Relaxed structures: Zr2Co2Li

In Zr2Co2Li, a fraction x of the Li atoms was replaced by Ni. Every composition used one cell of 15 atoms with 3 of these sites, and the atoms and the lattice relaxed.

Zr6Co6Li2Ni (Immm), relaxed in PBEsol (VASP):
{"group": "Immm", "cell": {"a": 5.152, "b": 7.33, "c": 11.865}, "sites": [["Co", "4e", 0.2241, 0.5, 0.5], ["Co", "8m", 0.218, 0.5, 0.1654], ["Li", "4i", 0, 0, 0.1682], ["Ni", "2c", 0, 0, 0.5], ["Zr", "4g", 0, 0.2928, 0], ["Zr", "8l", 0, 0.2876, 0.3391]]}

Zr6Co6LiNi2 (Immm), relaxed in PBEsol (VASP):
{"group": "Immm", "cell": {"a": 5.073, "b": 7.401, "c": 11.783}, "sites": [["Co", "4e", 0.2205, 0.5, 0.5], ["Co", "8m", 0.2239, 0.5, 0.1669], ["Li", "2c", 0, 0, 0.5], ["Ni", "4i", 0, 0, 0.1667], ["Zr", "4g", 0, 0.2873, 0], ["Zr", "8l", 0, 0.292, 0.3291]]}
